Relaxed structures: WO2

A second layer was laid on a sheet of WO2, in different stackings. The atoms and the in-plane lattice relaxed, and the threefold axis kept the layers from sliding.

A sheet of WO2, relaxed in rev-vdW-DF2 (VASP):
3
Lattice="2.83 0 0 -1.415 2.4508 0 0 0 15.6032" pbc="T T F"
O 1.415 0.817 6.562
W 0 1.634 7.802
O 1.415 0.817 9.041

A sheet of WO2, two layers, parallel, O over a hollow, relaxed in rev-vdW-DF2 (VASP):
6
Lattice="2.8309 0 0 -1.4155 2.4516 0 0 0 20.9163" pbc="T T F"
O 0 0 6.703
W 1.415 0.817 7.942
O 0 0 9.181
O 0 1.634 11.735
W 0 0 12.974
O 0 1.634 14.213

A sheet of WO2, two layers, turned 180°, O over O, relaxed in rev-vdW-DF2 (VASP):
6
Lattice="2.83 0 0 -1.415 2.4508 0 0 0 21.6163" pbc="T T F"
O 0 0 6.849
W 1.415 0.817 8.088
O 0 0 9.328
O 0 0 12.289
W 0 1.634 13.528
O 0 0 14.768

A sheet of WO2, two layers, turned 180°, O over W, relaxed in rev-vdW-DF2 (VASP):
6
Lattice="2.8309 0 0 -1.4154 2.4516 0 0 0 20.9163" pbc="T T F"
O 0 0 6.689
W 1.415 0.817 7.929
O 0 0 9.168
O 1.415 0.817 11.749
W 0 0 12.987
O 1.415 0.817 14.227

A sheet of WO2, two layers, turned 180°, O over a hollow, relaxed in rev-vdW-DF2 (VASP):
6
Lattice="2.831 0 0 -1.4155 2.4517 0 0 0 20.9163" pbc="T T F"
O 0 0 6.707
W 1.415 0.817 7.946
O 0 0 9.185
O 0 1.634 11.731
W 1.415 0.817 12.97
O 0 1.634 14.21
